TaVP2 (C2)

The starting structure is that of TaP (I4_1md), with 1/2 of the Ta replaced by V in one ordered arrangement.

VASP relaxed the cell in PBEsol, with PBE PAW potentials (P, V_sv, Ta_pv), a 500 eV cutoff, Gaussian smearing of 0.02 eV. A copy was also relaxed with the machine-learned potential PET-OMat-S.

Computing times, on virtual CPUs of a shared server
Method | k-points | One run
PBEsol (VASP) | 7×7×4 | 98 s on 4 CPUs
r2SCAN (VASP) | 7×7×4 | 1.8 min on 12 CPUs
PET-OMat-S | n/a | under 1 s on 1 CPU
One run is the wall time to compute the 12-atom cell from scratch, at fixed geometry with those k-points, plus any analysis of its bands, orbitals and charges, which differs between methods.

The formation energy's elemental references include orthorhombic P.

The crystal is monoclinic (C2). Its primitive cell in extended XYZ format, in Å:
12
Lattice="2.2922 -5.4688 -0.0087 2.2922 5.4688 -0.0087 -2.3182 0 6.852" pbc="T T T"
P -1.179 -0.892 5.787
P 2.292 -3.692 -0.009
P 1.133 -0.874 3.417
P -0.007 1.806 4.642
P 3.445 -0.892 1.048
P 2.273 1.806 2.192
V 1.132 -0.01 5.692
V 2.292 2.738 -0.009
V 1.134 -0.01 1.142
Ta 1.133 5.456 3.417
Ta -0.021 -2.74 4.563
Ta 2.287 -2.74 2.271

Ta has 6 P at 2.45 to 2.54 Å; V has 6 P at 2.38 to 2.49 Å.

At 0 K, PBEsol finds no imaginary vibration at the zone centre.

Formation energy (eV/atom): PBEsol gives −0.935, PET-OMat-S gives −0.823
Bulk modulus (GPa): PET-OMat-S gives 176